Relaxed structures: La2BiO2

In La2BiO2, one O atom in 10 was replaced by H, B or P. All runs used one cell of 25 atoms, in which the atoms and the lattice relaxed.

La2BiO2 (I4/mmm), relaxed in HISS:
{"group": "I4/mmm", "cell": {"a": 4.063, "c": 14.246}, "sites": [["Bi", "2a", 0, 0, 0], ["La", "4e", 0, 0, 0.3348], ["O", "4d", 0, 0.5, 0.25]]}

H substituting for O in La2BiO2 (I4/mmm), 1 in 10, relaxed in r2SCAN:
{"group": "I-4", "cell": {"a": 9.127, "c": 13.978}, "sites": [["Bi", "2a", 0, 0, 0], ["Bi", "8g", 0.0888, 0.3055, 0.4992], ["H", "2c", 0, 0.5, 0.25], ["La", "4e", 0, 0, 0.3369], ["La", "8g", 0.1029, 0.3005, 0.837], ["La", "8g", 0.103, 0.2907, 0.1586], ["O", "2d", 0, 0.5, 0.75], ["O", "8g", 0.0972, 0.8015, 0.7512], ["O", "8g", 0.0984, 0.7921, 0.2508]]}

H substituting for O in La2BiO2 (I4/mmm), 1 in 10, relaxed in PBEsol:
{"group": "I-4", "cell": {"a": 9.022, "c": 13.809}, "sites": [["Bi", "2c", 0, 0.5, 0.25], ["Bi", "8g", 0.0926, 0.8037, 0.7493], ["H", "2b", 0, 0, 0.5], ["La", "4f", 0, 0.5, 0.5874], ["La", "8g", 0.1031, 0.8006, 0.0875], ["La", "8g", 0.1031, 0.7917, 0.408], ["O", "2a", 0, 0, 0], ["O", "8g", 0.0973, 0.3014, 0.0014], ["O", "8g", 0.0982, 0.2919, 0.5006]]}

H substituting for O in La2BiO2 (I4/mmm), 1 in 10, relaxed in HSE06:
{"group": "I-4", "cell": {"a": 9.104, "c": 13.988}, "sites": [["Bi", "2a", 0, 0, 0], ["Bi", "8g", 0.0821, 0.3124, 0.499], ["H", "2c", 0, 0.5, 0.25], ["La", "4e", 0, 0, 0.3368], ["La", "8g", 0.1024, 0.2892, 0.1593], ["La", "8g", 0.1024, 0.2997, 0.8361], ["O", "2d", 0, 0.5, 0.75], ["O", "8g", 0.097, 0.8018, 0.7502], ["O", "8g", 0.0985, 0.7925, 0.2516]]}

H substituting for O in La2BiO2 (I4/mmm), 1 in 10, relaxed in HISS:
{"group": "I-4", "cell": {"a": 9.112, "c": 13.983}, "sites": [["Bi", "2a", 0, 0, 0], ["Bi", "8g", 0.0782, 0.3195, 0.4988], ["H", "2c", 0, 0.5, 0.25], ["La", "4e", 0, 0, 0.3375], ["La", "8g", 0.1017, 0.2882, 0.1596], ["La", "8g", 0.1018, 0.2989, 0.8359], ["O", "2d", 0, 0.5, 0.75], ["O", "8g", 0.097, 0.8022, 0.7492], ["O", "8g", 0.0987, 0.7932, 0.2525]]}
